Relaxed structures: Zr4N3O

In Zr4N3O, every N atom was replaced by P or As. Each began in the structure of Zr4N3O, and the atoms and the lattice relaxed within its symmetry.

Zr4N3O (Cmmm), relaxed in PBEsol (VASP):
{"group": "Cmmm", "cell": {"a": 6.445, "b": 9.119, "c": 3.219}, "sites": [["N", "2d", 0, 0, 0.5], ["N", "4e", 0.25, 0.25, 0], ["O", "2c", 0, 0.5, 0.5], ["Zr", "4g", 0.2375, 0, 0], ["Zr", "4j", 0, 0.2432, 0.5]]}

Zr4N3O (Cmmm), relaxed in SOGGA (VASP):
{"group": "Cmmm", "cell": {"a": 6.429, "b": 9.096, "c": 3.211}, "sites": [["N", "2d", 0, 0, 0.5], ["N", "4e", 0.25, 0.25, 0], ["O", "2c", 0, 0.5, 0.5], ["Zr", "4g", 0.2379, 0, 0], ["Zr", "4j", 0, 0.2435, 0.5]]}

Zr4P3O (Cmmm), relaxed in PBEsol (VASP):
{"group": "Cmmm", "cell": {"a": 7.2, "b": 10.17, "c": 3.597}, "sites": [["O", "2c", 0, 0.5, 0.5], ["P", "2d", 0, 0, 0.5], ["P", "4e", 0.25, 0.25, 0], ["Zr", "4g", 0.2293, 0.5, 0], ["Zr", "4j", 0, 0.266, 0.5]]}

Zr4P3O (Cmmm), relaxed in SOGGA (VASP):
{"group": "Cmmm", "cell": {"a": 7.179, "b": 10.138, "c": 3.583}, "sites": [["O", "2c", 0, 0.5, 0.5], ["P", "2d", 0, 0, 0.5], ["P", "4e", 0.25, 0.25, 0], ["Zr", "4g", 0.2293, 0.5, 0], ["Zr", "4j", 0, 0.2654, 0.5]]}

Zr4As3O (Cmmm), unstable to distortion according to a learned potential, relaxed in PBEsol (VASP):
{"group": "Cmmm", "cell": {"a": 7.375, "b": 10.519, "c": 3.689}, "sites": [["As", "2d", 0, 0, 0.5], ["As", "4e", 0.25, 0.25, 0], ["O", "2c", 0, 0.5, 0.5], ["Zr", "4g", 0.2153, 0.5, 0], ["Zr", "4j", 0, 0.2837, 0.5]]}

Zr4As3O (Cmmm), unstable to distortion according to a learned potential, relaxed in SOGGA (VASP):
{"group": "Cmmm", "cell": {"a": 7.359, "b": 10.48, "c": 3.674}, "sites": [["As", "2d", 0, 0, 0.5], ["As", "4e", 0.25, 0.25, 0], ["O", "2c", 0, 0.5, 0.5], ["Zr", "4g", 0.2151, 0.5, 0], ["Zr", "4j", 0, 0.283, 0.5]]}
